Relaxed structures: AlW

In AlW, every W atom was replaced by Mo or Ta. Each began in the structure of AlW, and the atoms and the lattice relaxed within its symmetry.

AlMo (P3m1), unstable to distortion according to a learned potential, relaxed in r2SCAN (VASP):
{"group": "P3m1", "cell": {"a": 2.821, "c": 13.575}, "sites": [["Al", "1a", 0, 0, 0.3318], ["Al", "1a", 0, 0, 0.833], ["Al", "1b", "1/3", "2/3", 0.5022], ["Mo", "1b", "1/3", "2/3", 0.9984], ["Mo", "1c", "2/3", "1/3", 0.1698], ["Mo", "1c", "2/3", "1/3", 0.6647]]}

AlMo (P3m1), unstable to distortion according to a learned potential, relaxed in PBEsol (GPAW):
{"group": "P3m1", "cell": {"a": 2.819, "c": 13.461}, "sites": [["Al", "1a", 0, 0, 0.3293], ["Al", "1a", 0, 0, 0.8344], ["Al", "1b", "1/3", "2/3", 0.503], ["Mo", "1b", "1/3", "2/3", 0.0001], ["Mo", "1c", "2/3", "1/3", 0.1672], ["Mo", "1c", "2/3", "1/3", 0.666]]}

AlTa (P3m1), unstable to distortion according to a learned potential, relaxed in r2SCAN (VASP):
{"group": "P3m1", "cell": {"a": 2.905, "c": 14.147}, "sites": [["Al", "1a", 0, 0, 0.3379], ["Al", "1a", 0, 0, 0.828], ["Al", "1b", "1/3", "2/3", 0.5018], ["Ta", "1b", "1/3", "2/3", 0.9942], ["Ta", "1c", "2/3", "1/3", 0.1757], ["Ta", "1c", "2/3", "1/3", 0.6624]]}

AlTa (P3m1), unstable to distortion according to a learned potential, relaxed in PBEsol (GPAW):
{"group": "P3m1", "cell": {"a": 2.895, "c": 14.116}, "sites": [["Al", "1a", 0, 0, 0.337], ["Al", "1a", 0, 0, 0.8284], ["Al", "1b", "1/3", "2/3", 0.5024], ["Ta", "1b", "1/3", "2/3", 0.9945], ["Ta", "1c", "2/3", "1/3", 0.1746], ["Ta", "1c", "2/3", "1/3", 0.6631]]}

AlTa (P3m1), held on the lattice of AlW, relaxed in r2SCAN (VASP):
{"group": "P3m1", "cell": {"a": 2.817, "c": 13.699}, "sites": [["Al", "1a", 0, 0, 0.3401], ["Al", "1a", 0, 0, 0.8277], ["Al", "1b", "1/3", "2/3", 0.4998], ["Ta", "1b", "1/3", "2/3", 0.9938], ["Ta", "1c", "2/3", "1/3", 0.177], ["Ta", "1c", "2/3", "1/3", 0.6618]]}

AlTa (P3m1), held on the lattice of AlW, relaxed in PBEsol (GPAW):
{"group": "P3m1", "cell": {"a": 2.812, "c": 13.658}, "sites": [["Al", "1a", 0, 0, 0.3394], ["Al", "1a", 0, 0, 0.828], ["Al", "1b", "1/3", "2/3", 0.5001], ["Ta", "1b", "1/3", "2/3", 0.9941], ["Ta", "1c", "2/3", "1/3", 0.1761], ["Ta", "1c", "2/3", "1/3", 0.6622]]}
